Relaxed structures from a DFT study of interstitial B in SiC (F-43m)

They can include metastable forms and reference structures, such as a clean host or a free molecule. Learned potentials proposed many of the starting structures, and made any amorphous part.

A periodic cell (BC36Si36, charge +3), relaxed in r2SCAN:
73
Lattice="0 -4.3567 8.7134 8.7134 0 4.3567 -4.3567 8.7134 0" pbc="T T T"
C 1.104 1.077 1.062
C -1.097 3.28 1.063
Si 0.006 2.179 2.146
Si 2.179 0.008 2.189
Si -2.176 4.355 2.174
Si 2.152 4.353 2.175
Si 0.006 6.53 2.199
C -1.072 1.079 3.239
C 1.091 -1.087 3.263
C 3.268 1.088 3.264
C 1.07 3.254 3.272
C -1.099 5.428 3.283
C 3.242 5.429 3.274
C 1.089 7.621 3.27
Si 0.013 -0.003 4.348
Si 2.194 2.179 4.344
Si 4.358 0.001 4.354
Si 8.711 -0.001 4.355
Si 6.542 2.155 4.358
Si 4.352 4.346 4.357
Si 0.002 4.358 4.353
Si 2.158 6.529 4.361
Si -2.172 6.552 4.352
C 3.275 -1.088 5.447
C 1.114 1.079 5.435
C 5.451 1.083 5.441
C 3.266 3.266 5.44
C -3.273 5.46 5.432
C 3.282 7.606 5.427
C -1.169 3.185 5.521
C 1.071 5.428 5.461
C 5.433 5.434 5.455
Si 0.005 -2.177 6.534
Si 4.365 -2.158 6.539
Si 2.204 -0.003 6.537
Si 6.543 -0.006 6.513
B -2.189 2.177 6.53
Si 0.128 2.178 6.531
Si 4.356 2.175 6.514
Si 2.194 4.36 6.532
Si -2.173 4.485 6.533
Si 4.354 6.535 6.547
C -1.167 1.168 7.543
C -3.184 3.181 7.537
C 1.078 -1.067 7.613
C 5.466 -1.071 7.636
C 3.288 1.1 7.639
C 1.103 3.28 7.632
C 5.435 3.274 7.606
C 3.27 5.443 7.623
C -1.079 5.47 7.638
Si 6.541 2.177 8.58
Si 6.537 -2.193 8.707
Si 2.179 -2.149 8.716
Si -0.001 0.003 8.709
Si 4.358 0 8.709
Si 2.178 2.178 8.712
Si 0.004 4.362 8.721
Si 4.354 4.361 8.706
Si -2.175 2.178 8.84
C 5.443 -3.266 9.799
C 3.278 -1.066 9.815
C 7.637 -1.103 9.787
C 1.068 1.097 9.786
C -1.079 3.274 9.823
C 3.252 3.279 9.792
C 5.531 1.172 9.885
Si 4.349 -2.192 10.889
Si 6.538 -0.129 10.891
Si 4.226 2.177 10.893
Si 2.162 4.36 10.892
C 7.642 -3.287 11.967
C 5.44 -1.113 11.988

A periodic cell (BC36Si36, charge +1), relaxed in r2SCAN:
73
Lattice="0 -4.3567 8.7134 8.7134 0 4.3567 -4.3567 8.7134 0" pbc="T T T"
C 1.074 1.086 1.113
C -1.084 3.253 1.127
Si 2.201 0.013 2.177
Si 0.005 2.176 2.217
Si -2.168 4.383 2.179
Si 0.014 6.546 2.182
C 1.109 -1.088 3.26
C -1.159 1.023 3.327
C 3.281 1.097 3.267
C 1.099 3.267 3.286
C 3.303 5.441 3.257
C -1.077 5.455 3.266
C 1.104 7.63 3.27
Si 2.195 6.536 4.349
Si 0.169 0.028 4.381
Si 4.36 0.002 4.356
Si 2.22 2.197 4.366
Si 6.545 2.17 4.385
Si -2.155 2.348 4.385
Si 0.024 4.389 4.359
Si 4.366 4.37 4.382
Si -2.16 6.535 4.358
C 3.27 -1.09 5.442
C 5.437 1.09 5.45
C -3.287 5.484 5.445
C 1.109 5.451 5.438
C 3.274 7.624 5.436
C 1.157 1.112 5.468
C -1.072 3.342 5.47
C 3.287 3.278 5.456
C 5.452 5.463 5.455
Si -0.003 -2.134 6.537
Si 2.212 0.007 6.548
Si 6.501 -0.034 6.493
Si -0.025 2.153 6.514
Si 4.363 2.183 6.539
Si 2.177 4.354 6.53
Si -0.011 6.519 6.518
Si 4.352 6.541 6.535
Si -2.182 4.404 6.553
C 1.092 -1.07 7.633
C 5.426 -1.111 7.605
C 3.282 1.098 7.627
C -3.251 3.277 7.626
C 1.085 3.261 7.617
C 5.446 3.297 7.625
C 3.264 5.447 7.612
C -1.095 5.456 7.64
C -1.064 1.107 7.704
Si 0.001 -4.344 8.713
Si 2.176 -2.177 8.73
Si 6.503 -2.22 8.681
Si 4.322 -0.032 8.689
Si 2.184 2.181 8.714
Si 0.001 4.355 8.708
Si 4.348 4.386 8.718
Si 0.027 0.003 8.763
Si -2.168 2.205 8.75
B 6.997 0.462 9.183
C 7.56 -1.026 9.738
C 5.506 1.022 9.739
C 5.446 -3.277 9.802
C 3.271 -1.099 9.813
C 1.112 1.095 9.823
C -1.076 3.282 9.815
C 3.296 3.261 9.799
Si 4.369 -2.183 10.89
Si 2.196 0.004 10.898
Si 4.391 2.184 10.891
Si 2.192 4.36 10.893
Si 6.563 0.028 11.067
C 7.627 -3.239 11.971
C 5.451 -1.093 12.01

A periodic cell (BC36Si36, charge -1), relaxed in r2SCAN:
73
Lattice="0 -4.3567 8.7134 8.7134 0 4.3567 -4.3567 8.7134 0" pbc="T T T"
C 1.138 1.15 1.06
C -1.082 3.273 1.097
Si 2.167 0.019 2.154
Si 0.004 2.165 2.165
Si 2.175 4.325 2.175
Si -2.175 4.351 2.19
Si -0.019 6.528 2.178
C 1.09 -1.08 3.256
C -1.093 1.09 3.274
C 3.258 1.097 3.266
C 1.07 3.254 3.271
C -1.09 5.437 3.266
C 3.25 5.375 3.282
C 1.03 7.6 3.279
Si 3.736 8.072 4.026
Si -2.17 6.546 4.341
Si 0.001 0 4.362
Si 4.34 0 4.354
Si -2.185 2.184 4.382
Si 2.171 2.185 4.355
Si 6.555 2.179 4.383
Si -0.034 4.33 4.368
Si 4.36 4.332 4.365
Si 2.094 6.439 4.351
C 1.084 1.105 5.445
C -3.257 5.461 5.405
C 3.269 -1.086 5.455
C 5.451 1.076 5.452
C -1.128 3.283 5.476
C 3.269 3.258 5.461
C 1.049 5.394 5.458
C 5.438 5.443 5.459
C 3.136 7.483 5.582
Si 2.19 0.034 6.534
Si -0.02 2.194 6.541
Si 4.364 2.176 6.548
Si 0.1 -2.188 6.58
Si 4.378 -2.172 6.55
Si 6.514 -0.01 6.583
Si 2.171 4.342 6.554
Si -2.202 4.458 6.593
Si 4.349 6.505 6.581
C 1.12 -1.006 7.625
C -1.107 1.106 7.635
C 3.286 1.091 7.631
C 1.085 3.254 7.634
C 5.453 3.261 7.626
C -1.015 5.471 7.638
C 5.444 -1.088 7.665
C -3.254 3.325 7.664
C 3.259 5.423 7.651
B 0.681 -3.641 8.302
Si 6.55 -2.185 8.749
Si 2.21 -2.143 8.675
Si 0.004 0.021 8.715
Si 4.361 0.011 8.74
Si -2.181 2.191 8.738
Si 2.178 2.167 8.705
Si 0.023 4.363 8.724
Si 4.362 4.35 8.71
C 5.475 -3.288 9.844
C 3.292 -1.076 9.805
C 7.652 -1.098 9.832
C 1.091 1.089 9.815
C 5.44 1.102 9.832
C -1.09 3.276 9.803
C 3.27 3.254 9.763
Si 4.366 -2.181 10.898
Si 6.543 -0.001 10.904
Si 4.299 2.192 10.918
Si 2.215 4.286 10.927
C 7.694 -3.256 12.019
C 5.469 -1.109 11.992

A periodic cell (BC36Si36, atomic moments summing to 0.4 μB), relaxed in r2SCAN:
73
Lattice="0 -4.3567 8.7134 8.7134 0 4.3567 -4.3567 8.7134 0" pbc="T T T"
C 1.136 1.144 1.05
C -1.081 3.273 1.093
Si 2.166 0.018 2.152
Si 0.006 2.164 2.16
Si 2.171 4.336 2.174
Si -2.174 4.351 2.189
Si -0.01 6.525 2.175
C 1.085 -1.08 3.254
C -1.091 1.087 3.27
C 3.259 1.093 3.264
C 1.074 3.256 3.268
C -1.085 5.439 3.266
C 3.255 5.407 3.283
C 1.063 7.605 3.28
Si 3.763 8.108 4.094
Si -2.169 6.547 4.338
Si 0.001 0.001 4.364
Si 4.345 0.005 4.357
Si -2.179 2.184 4.38
Si 2.169 2.181 4.354
Si 6.55 2.179 4.39
Si -0.037 4.324 4.368
Si 4.363 4.337 4.37
Si 2.074 6.419 4.372
C 3.272 -1.085 5.449
C 1.083 1.105 5.444
C -3.254 5.461 5.401
C 5.45 1.078 5.453
C -1.131 3.281 5.48
C 3.266 3.26 5.455
C 1.039 5.384 5.466
C 5.438 5.443 5.462
C 3.118 7.469 5.584
Si 2.188 0.036 6.528
Si -0.019 2.189 6.542
Si 4.362 2.18 6.545
Si 0.105 -2.192 6.573
Si 4.372 -2.173 6.55
Si 6.503 -0.003 6.587
Si 2.169 4.336 6.555
Si -2.203 4.46 6.583
Si 4.352 6.495 6.586
C 1.117 -1.008 7.624
C -1.111 1.108 7.637
C 3.287 1.093 7.631
C 1.087 3.251 7.637
C 5.452 3.261 7.628
C -1.017 5.469 7.64
C 5.44 -1.089 7.665
C -3.284 3.33 7.671
C 3.256 5.419 7.654
B 0.7 -3.632 8.27
Si 6.55 -2.181 8.747
Si 2.212 -2.14 8.681
Si 0.004 0.023 8.713
Si 4.361 0.01 8.738
Si -2.181 2.188 8.748
Si 2.177 2.162 8.707
Si 0.02 4.362 8.72
Si 4.366 4.352 8.713
C 5.465 -3.277 9.837
C 3.29 -1.069 9.81
C 7.653 -1.103 9.836
C 1.092 1.089 9.813
C 5.453 1.093 9.826
C -1.087 3.276 9.805
C 3.272 3.253 9.783
Si 4.361 -2.177 10.9
Si 6.548 -0.006 10.905
Si 4.323 2.166 10.885
Si 2.188 4.311 10.888
C 7.697 -3.285 12.025
C 5.466 -1.109 11.993

A periodic cell (BC36Si36, charge +2, atomic moments summing to 0.4 μB), relaxed in r2SCAN:
73
Lattice="0 -4.3567 8.7134 8.7134 0 4.3567 -4.3567 8.7134 0" pbc="T T T"
C 1.077 1.089 1.114
C -1.085 3.257 1.125
Si 2.206 0.013 2.176
Si 0.016 2.189 2.207
Si -2.167 4.387 2.18
Si 0.016 6.547 2.186
C 1.118 -1.093 3.256
C 3.281 1.099 3.271
C 1.099 3.265 3.287
C 3.301 5.441 3.26
C -1.075 5.454 3.271
C 1.106 7.632 3.271
C -1.153 1.026 3.357
Si 0.185 0.014 4.368
Si 4.362 0.001 4.355
Si 2.217 2.2 4.366
Si 6.545 2.171 4.385
Si -2.168 2.362 4.37
Si 0.025 4.384 4.359
Si 4.363 4.369 4.385
Si -2.156 6.535 4.359
Si 2.192 6.539 4.35
C 3.27 -1.087 5.442
C 1.108 5.449 5.441
C -3.283 5.482 5.445
C 3.275 7.63 5.439
C 1.137 1.115 5.468
C 5.444 1.092 5.453
C -1.072 3.32 5.47
C 3.286 3.278 5.46
C 5.454 5.463 5.454
Si 0.01 -2.145 6.549
Si 2.208 0.005 6.548
Si 6.498 -0.038 6.49
Si 0.006 2.185 6.544
Si 4.363 2.184 6.541
Si 2.182 4.357 6.534
Si -0.014 6.517 6.515
Si 4.358 6.544 6.534
Si -2.182 4.396 6.556
C 1.091 -1.068 7.631
C 5.426 -1.111 7.603
C 3.281 1.097 7.63
C -3.252 3.274 7.625
C 1.097 3.272 7.631
C 5.441 3.304 7.621
C -1.095 5.455 7.638
C 3.269 5.455 7.619
C -1.064 1.109 7.683
Si 0.003 -4.343 8.713
Si 2.176 -2.175 8.726
Si 6.499 -2.221 8.677
Si 4.317 -0.037 8.682
Si -2.168 2.207 8.747
Si 2.188 2.182 8.72
Si 0.002 4.359 8.714
Si 4.347 4.386 8.72
Si 0.028 0.006 8.758
B 6.905 0.368 9.086
C 7.563 -0.997 9.741
C 5.537 1.025 9.743
C 5.452 -3.27 9.805
C 3.272 -1.093 9.812
C 1.11 1.097 9.822
C -1.074 3.281 9.815
C 3.297 3.261 9.803
Si 4.367 -2.181 10.894
Si 2.193 0.004 10.899
Si 4.381 2.192 10.904
Si 2.191 4.359 10.896
Si 6.55 0.013 11.081
C 7.627 -3.239 11.971
C 5.445 -1.097 12.016

A periodic cell (BC72Si72, charge +3), relaxed in r2SCAN:
145
Lattice="-8.7134 -6.535 6.535 -8.7134 -6.535 -6.535 8.7134 -6.535 6.535" pbc="T T T"
Si -8.724 -8.717 -4.339
Si -6.537 -6.527 -4.338
C -5.446 -9.8 -3.268
C -7.627 -7.627 -3.269
C -5.446 -5.444 -3.266
Si -13.062 -10.874 -2.175
Si -10.893 -8.713 -2.178
Si -6.537 -8.714 -2.178
Si -8.712 -6.535 -2.179
Si -4.361 -6.535 -2.178
C -14.149 -11.966 -1.077
C -9.799 -11.975 -1.082
C -11.975 -9.799 -1.082
C -7.626 -9.8 -1.088
C -3.261 -9.809 -1.094
C -9.81 -7.618 -1.093
C -5.446 -7.627 -1.089
C -3.273 -5.452 -1.083
Si -13.061 -13.058 0.012
Si -8.712 -13.068 0.002
Si -0.016 -13.057 0.013
Si -10.889 -10.891 0.004
Si -6.536 -10.9 -0.018
Si -2.175 -10.895 -0.002
Si -8.724 -8.711 -0.017
Si -4.348 -8.716 -0.019
Si 0.001 -8.714 0
Si -6.536 -6.527 -0.019
Si -2.184 -6.536 0.004
Si -4.359 -4.357 0.001
Si -0.012 -4.369 0.011
Si -2.2 -2.18 0.008
C -9.799 -14.153 1.095
C -14.15 -14.148 1.104
C -11.978 -11.976 1.095
C -7.616 -11.964 1.106
C -3.264 -11.985 1.084
C 1.096 -11.997 1.072
C -9.79 -9.79 1.106
C -5.435 -9.813 1.074
C -1.086 -9.808 1.083
C -7.635 -7.614 1.075
C -3.283 -7.636 1.106
C 1.087 -7.627 1.091
C -5.455 -5.462 1.104
C -1.094 -5.451 1.094
C -3.272 -3.274 1.095
C 1.077 -3.279 1.102
C -1.076 -1.101 1.073
Si -6.534 -8.713 2.05
Si -13.061 -15.246 2.196
Si -10.888 -13.066 2.18
Si -6.536 -13.088 2.17
Si -2.176 -13.071 2.174
Si -13.075 -10.887 2.182
Si -8.729 -10.904 2.165
Si -4.345 -10.901 2.167
Si 0 -10.893 2.176
Si -10.914 -8.71 2.171
Si -2.158 -8.715 2.171
Si 2.177 -8.713 2.182
Si -4.343 -6.521 2.165
Si 0.003 -6.539 2.182
Si -2.183 -4.361 2.18
Si 2.177 -4.365 2.197
C -5.446 -16.338 3.27
C -11.975 -14.152 3.271
C -7.625 -14.158 3.27
C -3.262 -14.163 3.261
C -9.788 -11.964 3.28
C -5.435 -11.993 3.256
C -1.086 -11.987 3.261
C -11.982 -9.8 3.269
C -3.253 -9.813 3.258
C 1.089 -9.807 3.263
C -5.527 -7.704 3.348
C -9.818 -7.613 3.257
C -1.09 -7.626 3.27
C 3.265 -7.619 3.264
C -3.282 -5.462 3.28
C 1.087 -5.447 3.27
C -1.097 -3.274 3.272
C -7.543 -9.72 3.351
Si -8.723 -17.41 4.352
Si -10.892 -15.248 4.356
Si -6.536 -15.248 4.357
Si -8.723 -13.088 4.36
Si -4.349 -13.087 4.353
Si -6.534 -11.019 4.358
Si -10.915 -10.899 4.358
Si -2.158 -10.9 4.355
Si 2.177 -10.889 4.357
Si -8.844 -8.713 4.358
B -6.544 -8.713 4.356
Si -4.232 -8.713 4.357
Si 0.007 -8.713 4.357
Si 4.348 -8.713 4.357
Si -2.159 -6.528 4.359
Si 2.178 -6.537 4.357
Si -6.534 -6.407 4.356
Si 0.001 -4.357 4.358
Si 4.353 -4.357 4.356
C -7.627 -16.338 5.442
C -5.446 -14.158 5.443
C -3.283 -11.965 5.434
C 1.087 -11.98 5.443
C -1.09 -9.8 5.444
C 3.265 -9.807 5.45
C -5.526 -9.723 5.367
C -7.543 -7.706 5.363
C 5.445 -7.625 5.444
C 3.268 -5.447 5.444
C -9.811 -14.162 5.452
C -7.634 -11.996 5.457
C -9.819 -9.814 5.457
C -3.255 -7.612 5.457
C 1.09 -7.619 5.45
Si -6.538 -17.407 6.543
Si -4.36 -15.248 6.535
Si -6.535 -13.089 6.545
Si -2.183 -13.066 6.534
Si -4.343 -10.905 6.549
Si 0.003 -10.888 6.531
Si -2.159 -8.71 6.542
Si 2.178 -8.713 6.532
Si 4.352 -6.538 6.532
Si -6.535 -8.714 6.663
C -5.446 -16.334 7.626
C -3.273 -14.153 7.619
C -5.455 -11.964 7.609
C -1.093 -11.977 7.619
C -3.282 -9.79 7.608
C 1.087 -9.8 7.622
C 3.268 -7.626 7.623
Si -4.359 -13.068 8.713
Si -0.011 -13.059 8.702
Si -2.182 -10.891 8.709
Si 2.179 -10.873 8.704
Si 0.002 -8.712 8.713
Si 4.354 -8.714 8.713
C -3.272 -11.974 9.796
C 1.079 -11.967 9.791
C -1.096 -9.799 9.795
Si -2.2 -13.062 10.889
C -1.075 -11.997 11.968

A periodic cell (BC72Si72, charge +1), relaxed in r2SCAN:
145
Lattice="-8.7134 -6.535 6.535 -8.7134 -6.535 -6.535 8.7134 -6.535 6.535" pbc="T T T"
Si -8.706 -6.531 -6.527
C -9.794 -7.624 -5.444
Si -8.71 -8.708 -4.345
Si -6.53 -6.527 -4.343
C -9.812 -9.787 -3.263
C -5.445 -9.804 -3.253
C -7.62 -7.62 -3.257
C -5.443 -5.444 -3.252
Si -13.07 -10.879 -2.172
Si -4.357 -10.897 -2.169
Si -10.901 -8.697 -2.173
Si -6.537 -8.714 -2.169
Si -8.709 -6.532 -2.171
Si -4.357 -6.538 -2.161
C -14.153 -11.964 -1.073
C -11.986 -9.788 -1.087
C -7.639 -9.8 -1.09
C -3.284 -9.809 -1.056
C -9.806 -7.615 -1.084
C -5.451 -7.639 -1.055
C -3.266 -5.444 -1.079
Si -13.066 -13.071 0.002
Si -10.903 -10.891 -0.006
Si -6.575 -10.93 -0.042
Si -2.16 -10.89 -0.001
Si -8.724 -8.713 -0.002
Si -4.358 -8.713 0.037
Si 0.005 -8.71 0.007
Si -6.533 -6.515 0
Si -2.18 -6.531 0.01
Si -0.005 -4.353 0.023
Si -4.354 -4.349 0.003
Si -2.165 -2.177 -0.003
C -14.153 -14.147 1.109
C -11.982 -11.979 1.094
C -7.656 -12.01 1.066
C -3.249 -11.991 1.082
C 1.095 -11.979 1.095
C -5.52 -9.874 1.142
C -9.81 -9.803 1.08
C -1.083 -9.802 1.092
C -7.637 -7.601 1.085
C -3.271 -7.623 1.112
C 1.089 -7.622 1.1
C -5.445 -5.434 1.092
C -1.093 -5.442 1.099
C -3.259 -3.259 1.088
C 1.088 -3.264 1.103
Si -6.578 -13.12 2.143
Si -8.764 -10.932 2.146
Si -13.071 -15.246 2.195
Si -4.357 -15.242 2.178
Si -10.906 -13.082 2.182
Si -2.161 -13.074 2.183
Si -13.069 -10.89 2.184
Si -4.194 -10.87 2.198
Si 0.008 -10.89 2.184
Si -10.89 -8.715 2.18
Si -2.145 -8.696 2.185
Si 2.179 -8.713 2.187
Si -6.516 -8.547 2.2
Si -4.342 -6.496 2.186
Si 0.003 -6.526 2.188
Si 2.178 -4.354 2.193
Si -2.177 -4.346 2.185
B -6.068 -10.422 2.653
C -5.522 -11.928 3.2
C -7.575 -9.876 3.201
C -9.811 -16.337 3.287
C -5.444 -16.326 3.27
C -11.988 -14.162 3.286
C -7.642 -14.166 3.273
C -3.286 -14.128 3.266
C -9.814 -11.996 3.272
C -1.083 -11.981 3.272
C -11.974 -9.803 3.271
C -3.204 -9.784 3.288
C 1.09 -9.801 3.273
C -9.777 -7.639 3.267
C -5.431 -7.555 3.29
C -1.08 -7.612 3.276
C 3.271 -7.627 3.273
C -3.261 -5.428 3.275
C 1.088 -5.44 3.276
Si -4.39 -8.742 4.332
Si -8.711 -17.418 4.365
Si -10.902 -15.246 4.375
Si -6.537 -15.243 4.359
Si -8.724 -13.079 4.361
Si -4.361 -13.034 4.361
Si -10.891 -10.895 4.359
Si -2.145 -10.888 4.378
Si 2.179 -10.888 4.362
Si -8.682 -8.713 4.36
Si 0.002 -8.713 4.36
Si 4.361 -8.715 4.359
Si -6.532 -6.495 4.381
Si -2.19 -6.537 4.362
Si 2.174 -6.544 4.355
Si -0.017 -4.355 4.356
Si -6.52 -10.873 4.529
C -9.793 -18.518 5.45
C -5.451 -14.13 5.435
C -3.27 -11.962 5.449
C -9.776 -9.808 5.433
C 3.271 -9.802 5.448
C -7.606 -7.624 5.449
C -3.286 -7.637 5.434
C 1.087 -7.63 5.444
C 5.456 -7.627 5.447
C 3.268 -5.46 5.445
C -1.103 -5.446 5.443
C -7.62 -16.33 5.454
C -9.807 -14.159 5.459
C -7.637 -11.992 5.471
C 1.089 -11.974 5.452
C -5.43 -9.785 5.519
C -1.081 -9.797 5.462
Si -6.53 -17.416 6.547
Si -4.357 -15.235 6.536
Si -2.179 -13.064 6.543
Si 0.002 -10.886 6.547
Si -2.19 -8.711 6.535
Si 2.175 -8.719 6.53
Si -0.028 -6.557 6.517
Si 4.356 -6.544 6.53
Si -6.533 -13.074 6.56
Si -4.341 -10.888 6.578
Si -6.531 -8.694 6.576
C -5.443 -16.325 7.629
C -3.266 -14.153 7.63
C -5.445 -11.981 7.64
C -1.094 -11.974 7.631
C -3.262 -9.797 7.646
C 1.088 -9.797 7.633
C -1.104 -7.631 7.627
C 3.267 -7.63 7.613
Si -4.354 -13.07 8.726
Si -0.006 -13.049 8.722
Si -2.178 -10.889 8.729
Si 2.179 -10.881 8.72
Si -0.017 -8.718 8.718
C -3.26 -11.986 9.815
C 1.088 -11.969 9.81
Si -2.166 -13.076 10.898

A periodic cell (BC72Si72, charge +2, atomic moments summing to 0.5 μB), relaxed in r2SCAN:
145
Lattice="-8.7134 -6.535 6.535 -8.7134 -6.535 -6.535 8.7134 -6.535 6.535" pbc="T T T"
Si -8.708 -8.71 -4.348
Si -6.531 -6.528 -4.346
C -9.81 -9.787 -3.266
C -5.444 -9.802 -3.257
C -7.62 -7.62 -3.26
C -5.444 -5.445 -3.256
Si -13.07 -10.878 -2.175
Si -10.9 -8.7 -2.176
Si -6.537 -8.714 -2.176
Si -8.708 -6.53 -2.176
Si -4.356 -6.535 -2.167
C -14.153 -11.966 -1.079
C -11.985 -9.787 -1.089
C -7.634 -9.8 -1.088
C -3.285 -9.81 -1.059
C -9.807 -7.614 -1.089
C -5.453 -7.64 -1.059
C -3.266 -5.445 -1.081
Si -17.419 -13.066 0.004
Si -13.067 -13.062 0.006
Si -10.903 -10.889 -0.008
Si -6.58 -10.935 -0.05
Si -2.154 -10.89 -0.009
Si -8.727 -8.711 -0.011
Si -4.347 -8.701 0.021
Si 0.005 -8.711 0.006
Si -6.533 -6.507 -0.009
Si -2.179 -6.531 0.006
Si -0.011 -4.353 0.027
Si -4.355 -4.348 0.001
Si -2.168 -2.176 -0.005
C -14.153 -14.148 1.102
C -11.979 -11.975 1.094
C -7.657 -12.01 1.061
C -3.241 -11.999 1.072
C 1.095 -11.98 1.09
C -9.806 -9.798 1.083
C -1.085 -9.803 1.092
C -7.644 -7.594 1.073
C -3.273 -7.626 1.11
C 1.088 -7.623 1.099
C -5.445 -5.437 1.091
C -1.095 -5.444 1.1
C -3.26 -3.259 1.086
C 1.091 -3.266 1.097
C -1.078 -1.091 1.087
C -5.517 -9.87 1.171
Si -6.581 -13.121 2.136
Si -8.768 -10.935 2.137
Si -13.071 -15.244 2.192
Si -10.904 -13.078 2.18
Si -2.154 -13.079 2.18
Si -13.071 -10.888 2.183
Si -4.176 -10.889 2.179
Si 0.011 -10.891 2.18
Si -10.895 -8.713 2.177
Si -2.147 -8.696 2.183
Si 2.18 -8.713 2.186
Si -6.536 -8.529 2.18
Si -4.343 -6.499 2.183
Si 0.003 -6.528 2.187
Si 2.179 -4.354 2.191
Si -2.179 -4.345 2.184
B -6.153 -10.506 2.565
C -5.518 -11.897 3.2
C -7.545 -9.871 3.201
C -9.81 -16.335 3.283
C -5.443 -16.326 3.268
C -11.985 -14.159 3.283
C -7.634 -14.161 3.271
C -3.287 -14.128 3.261
C -9.807 -11.989 3.272
C -1.086 -11.979 3.268
C -11.974 -9.801 3.269
C -3.228 -9.785 3.285
C 1.09 -9.802 3.269
C -9.776 -7.639 3.261
C -5.432 -7.58 3.285
C -1.083 -7.615 3.274
C 3.271 -7.624 3.271
C -3.265 -5.43 3.273
C 1.088 -5.44 3.274
Si -8.708 -17.417 4.361
Si -10.9 -15.245 4.37
Si -6.536 -15.246 4.358
Si -8.726 -13.082 4.359
Si -4.348 -13.048 4.37
Si -10.896 -10.894 4.356
Si -2.147 -10.887 4.374
Si 2.18 -10.886 4.358
Si -8.695 -8.7 4.369
Si -4.359 -8.711 4.359
Si 0.003 -8.714 4.357
Si 4.359 -8.715 4.356
Si -6.531 -6.498 4.376
Si -2.184 -6.53 4.357
Si 2.174 -6.543 4.352
Si -0.014 -4.354 4.352
Si 4.357 -4.36 4.359
Si -6.536 -10.889 4.543
C -5.453 -14.128 5.432
C -3.273 -11.96 5.444
C 1.088 -11.972 5.446
C -9.776 -9.809 5.429
C 3.271 -9.8 5.446
C -7.605 -7.626 5.443
C -3.274 -7.625 5.445
C 1.087 -7.629 5.442
C 5.456 -7.626 5.444
C 3.269 -5.453 5.445
C -1.101 -5.443 5.442
C -7.62 -16.33 5.451
C -9.806 -14.159 5.457
C -7.644 -11.998 5.476
C -5.431 -9.785 5.491
C -1.084 -9.797 5.456
Si -6.53 -17.416 6.543
Si -4.356 -15.237 6.536
Si -2.179 -13.064 6.54
Si 0.004 -10.884 6.542
Si -2.184 -8.713 6.539
Si 2.175 -8.719 6.527
Si -0.031 -6.561 6.509
Si 4.356 -6.547 6.523
Si -6.533 -13.078 6.564
Si -4.342 -10.887 6.572
Si -6.531 -8.694 6.571
C -5.444 -16.325 7.626
C -3.266 -14.15 7.626
C -5.444 -11.978 7.635
C -1.095 -11.97 7.626
C -3.264 -9.796 7.64
C 1.088 -9.796 7.63
C -1.1 -7.629 7.628
C 3.268 -7.623 7.616
Si -4.355 -13.069 8.724
Si -0.01 -13.042 8.717
Si -2.179 -10.886 8.725
Si 2.181 -10.879 8.716
Si -0.014 -8.719 8.716
Si 4.356 -8.709 8.709
C -3.259 -11.984 9.81
C 1.091 -11.971 9.805
Si -2.168 -13.074 10.895
C -1.078 -11.983 11.979

A periodic cell (BC36Si36, charge +3), relaxed in r2SCAN:
73
Lattice="0 -4.3567 8.7134 8.7134 0 4.3567 -4.3567 8.7134 0" pbc="T T T"
C 1.071 1.076 1.096
C -1.102 3.25 1.105
Si 2.192 -0.002 2.171
Si 0.004 2.184 2.169
Si -2.177 4.371 2.177
Si 2.155 4.351 2.185
Si -0.003 6.535 2.179
C 1.107 -1.097 3.261
C -1.173 1.005 3.348
C 3.263 1.088 3.265
C 1.068 3.248 3.284
C -1.088 5.446 3.271
C 3.276 5.428 3.256
C 1.089 7.618 3.266
Si 4.352 -0.003 4.34
Si 2.179 6.532 4.341
Si 0.122 -0.002 4.357
Si 2.19 2.181 4.357
Si 6.532 2.176 4.356
Si -2.179 2.303 4.358
Si 0.002 4.374 4.361
Si 4.35 4.356 4.373
Si -2.161 6.53 4.359
C 5.433 1.095 5.432
C 3.266 3.264 5.448
C 5.444 5.446 5.446
C -3.281 5.464 5.439
C 3.278 7.615 5.426
C 3.281 -1.081 5.46
C 1.097 1.098 5.455
C -1.086 3.287 5.46
C 1.104 5.458 5.458
Si 6.533 -0.002 6.409
Si 0.003 -2.184 6.541
Si 2.175 -0.001 6.536
Si 0 2.182 6.546
Si 4.35 2.182 6.532
Si 2.176 4.342 6.532
Si -2.182 4.379 6.543
Si -0.008 6.528 6.525
Si 4.365 6.531 6.53
C 1.067 -1.082 7.612
C -1.087 1.093 7.645
C 3.251 1.097 7.618
C -3.26 3.254 7.604
C 1.083 3.266 7.624
C 5.437 3.28 7.616
C 3.274 5.434 7.615
C -1.083 5.464 7.638
C 5.523 -1.012 7.704
Si 6.533 -2.301 8.714
Si 2.154 -2.182 8.712
Si 0.002 -0.003 8.734
Si 4.228 -0.004 8.714
B 6.53 0.008 8.714
Si -2.182 2.184 8.728
Si 2.158 2.179 8.716
Si -0.01 4.341 8.714
Si 4.355 4.357 8.716
C 7.544 -1.012 9.726
C 5.523 1.004 9.722
C 5.438 -3.288 9.808
C 3.242 -1.103 9.81
C 1.084 1.085 9.808
C 3.278 3.249 9.792
C -1.092 3.265 9.801
Si 4.348 -2.19 10.895
Si 4.343 2.182 10.898
Si 2.178 4.336 10.897
Si 6.533 -0.002 11.018
C 7.612 -3.257 11.962
C 5.43 -1.1 11.992
Si 4.358 4.357 13.047
